Tetragonal Fe2IrAl from first principles

This crystal was modelled from Fe2CoAl (P4/mmm; itself made from CoFe by substitution) by replacing Co by Ir.

Method
Structure relaxed by PBEsol in the program VASP. Also run on that structure: r2SCAN (VASP), LDA (GPAW) and all-electron revPBE (FLEUR).

Computing times, on virtual CPUs of a shared server
Method | k-points | One run
PBEsol (VASP) | 13×13×6 | not given
LDA (GPAW) | 13×13×6 | 6.3 min on 2 CPUs
revPBE (FLEUR) | 13×13×6 | not given
r2SCAN (VASP) | 13×13×6 | not given
One run is the wall time to compute the 4-atom cell from scratch, at fixed geometry with those k-points, plus any analysis of its bands, orbitals and charges, which differs between methods.

The density of states is a broadened average over interpolated bands, and can be 20% or more from the value at the Fermi level itself. The Fermi velocity is from interpolated bands, which at times puts it 10 to 20% too low. The spins were started parallel, and another order may lie lower.

Structure
The crystal is tetragonal (P4/mmm). Its primitive cell in extended XYZ format, in Å:
4
Lattice="2.6586 0 0 0 2.6586 0 0 0 6.9766" pbc="T T T"
Al 1.329 1.329 0
Fe 0 0 5.265
Fe 0 0 1.712
Ir 1.329 1.329 3.488

Properties
Property | PBEsol | r2SCAN | LDA | revPBE
Formation energy (eV/atom) | −0.166 | n/a | n/a | n/a
Spin moment per atom (μB) | 1.00 | 1.20 | 0.33 | 1.05
Volume per atom (Å³) | 12.33 | n/a | n/a | n/a
Density of states at E_F (states/eV per atom) | 1.14 | 0.70 | 1.41 | 0.91
Mean Fermi velocity (10⁵ m/s) | 2.1 | 3.1 | 2.4 | 2.5

It has no band gap in PBEsol, and the states at the Fermi level are mainly Fe d and Ir d. The machine-learned potential SevenNet-0 has no result, as it relaxes the parent to another structure.